Computed properties of InGa3Se3S (P3m1)

The starting structure is that of GaSe (P-6m2), with 1/4 of the Ga replaced by In and 1/4 of the Se replaced by S in one ordered arrangement.

GPAW relaxed the cell in PBE+D3(BJ), with GPAW's PBE PAW data sets, plane waves to 550 eV, Gaussian smearing of 0.02 eV, D3(BJ) dispersion. That geometry also served for the hybrid PBE0@PBE (GPAW). A copy was also relaxed with the machine-learned potential PET-OMat-S+D3(BJ).

Computing times, on virtual CPUs of a shared server
Method | k-points | One run
PBE+D3(BJ) (GPAW) | 8×8×2 | 69 s on 2 CPUs
r2SCAN+rVV10 (VASP) | 8×8×2 | not given
PBE0@PBE (GPAW) | 4×4×1 | 31 s on 2 CPUs
PET-OMat-S+D3(BJ) | n/a | under 1 s on 1 CPU
One run is the wall time to compute the 8-atom cell from scratch, at fixed geometry with those k-points, plus any analysis of its bands, orbitals and charges, which differs between methods.

The formation energy's elemental references include the S8 molecule.

Method | Band gap (eV) | Formation energy (eV/atom) | Volume per atom (Å³) | Bulk modulus (GPa)
PBE+D3(BJ) | 0.58 | −0.559 | 24.86 | n/a
PBE0@PBE | 1.97 | n/a | n/a | n/a
PET-OMat-S+D3(BJ) | n/a | −0.549 | 24.77 | 33

In PBE+D3(BJ) the gap is direct. Local-orbital optB88-vdW in the program CP2K has no result, as it failed a test of convergence.

At 0 K, PET-OMat-S+D3(BJ) finds no imaginary vibration in a supercell of 32 atoms.

The crystal is trigonal (P3m1). Its primitive cell in JSON:
{"lattice_angstrom": [[1.8959, 0.0, 3.2838], [1.8959, 0.0, -3.2838], [0.0, 15.9741, 0.0]], "species": ["S", "Ga", "Ga", "Ga", "Se", "Se", "Se", "In"], "fractional": [[0.6667, 0.3333, 0.8443], [0.0, 0.0, 0.9079], [0.6667, 0.3333, 0.5808], [0.6667, 0.3333, 0.4273], [0.6667, 0.3333, 0.1601], [0.3333, 0.6667, 0.3535], [0.3333, 0.6667, 0.6545], [0.0, 0.0, 0.0716]]}